Orthorhombic Ta5Nb5Mn2 from first principles

Ta5Nb5Mn2 was derived from Nb5Mn (Cmmm) by making a 2 + 2 superlattice of Nb and Ta (100) planes ({110} on the underlying cubic axes).

Method
VASP relaxed the cell in r2SCAN, with PBE PAW potentials (Mn_pv, Nb_sv, Ta_pv), a 500 eV cutoff, Gaussian smearing of 0.1 eV. A copy was also relaxed with PBEsol (GPAW).

Computing times, on virtual CPUs of a shared Intel Xeon server
Method | k-points | One run
r2SCAN (VASP) | 9×3×2 | not given
r2SCAN (GPAW) | 9×3×2 | 33 min on 8 CPUs
PBEsol (GPAW) | 9×3×2 | 5.5 min on 8 CPUs
MS-PBEl (VASP) | 9×3×2 | not given
One run is the wall time to compute the 24-atom cell from scratch, at fixed geometry with those k-points, plus any analysis of its bands, orbitals and charges, which differs between methods.

The properties listed below are for a state with no moment on Mn. The formation energy's elemental references include antiferromagnetic fcc Mn. The density of states is a broadened average over interpolated bands, and can be 20% or more from the value at the Fermi level itself. The k-mesh alone can make changes of about 3% in the density of states, so its trend here is hardly resolved.

Structure
The crystal is orthorhombic (Pmma). Its primitive cell in extended XYZ format, in Å:
24
Lattice="0 3.2169 0 0 0 9.1832 13.6328 0 0" pbc="T T T"
Mn 6.816 1.608 0.054
Mn 0 1.608 2.242
Mn 6.816 1.608 4.525
Mn 0 1.608 6.954
Ta 0 0 9.173
Ta 6.816 0 2.306
Ta 4.728 0 0.003
Ta 11.544 0 2.293
Ta 8.905 0 0.003
Ta 2.088 0 2.293
Ta 2.324 1.608 9.169
Ta 9.14 1.608 2.31
Ta 11.309 1.608 9.169
Ta 4.493 1.608 2.31
Nb 0 0 4.61
Nb 6.816 0 6.869
Nb 4.671 0 4.585
Nb 11.487 0 6.894
Nb 8.962 0 4.585
Nb 2.146 0 6.894
Nb 2.233 1.608 4.613
Nb 9.049 1.608 6.866
Nb 11.4 1.608 4.613
Nb 4.584 1.608 6.866

Properties
Formation energy (eV/atom): r2SCAN gives 0.051, PBEsol gives −0.020
Volume per atom (Å³): r2SCAN gives 16.78, PBEsol gives 16.36
Density of states within 0.4 eV of E_F (states/eV per atom): r2SCAN gives 0.95, PBEsol gives 1.00

It has no band gap in r2SCAN, and the states at the Fermi level are mainly Ta d and Nb d.

Stability
At 0 K, the machine-learned potential SevenNet-l3i5 finds no imaginary vibration in a supercell of 48 atoms. In r2SCAN it is unstable against its elements.